ReMoS2SeTe (P3m1)

This crystal was derived from Mo2S2SeTe (P3m1; itself made from MoS2 by substitution) by making a 1 + 1 superlattice of Mo and Re (0001) planes.

The geometry is from r2SCAN+D3(BJ) (VASP, 450 eV cutoff) under symmetry constraints.

Computing times, on virtual CPUs of a shared Intel Xeon server
Method | k-points | One run
r2SCAN+D3(BJ) (VASP) | 13×13×3 | not given
r2SCAN+D3(BJ) (GPAW) | 13×13×3 | 2 min on 8 CPUs
LAK (VASP) | 13×13×3 | not given
One run is the wall time to compute the 6-atom cell from scratch, at fixed geometry with those k-points, plus any analysis of its bands, orbitals and charges, which differs between methods.

The formation energy's elemental references include the S8 molecule. The density of states is a broadened average over interpolated bands, and can be 20% or more from the value at the Fermi level itself.

The crystal is trigonal (P3m1). Its primitive cell in extended XYZ format, in Å:
6
Lattice="3.2431 0 0 -1.6216 2.8086 0 0 0 13.0285" pbc="T T T"
S 1.622 0.936 4.955
S 0 0 11.285
Se 0 0 8.074
Re 0 0 3.526
Mo 1.622 0.936 9.767
Te 1.622 0.936 1.479

Formation energy (eV/atom): r2SCAN+D3(BJ) gives −0.492
Volume per atom (Å³): r2SCAN+D3(BJ) gives 19.78
Density of states within 0.4 eV of E_F (states/eV per atom): r2SCAN+D3(BJ) gives 0.35

It has no band gap in r2SCAN+D3(BJ), and the states at the Fermi level are mainly Re d.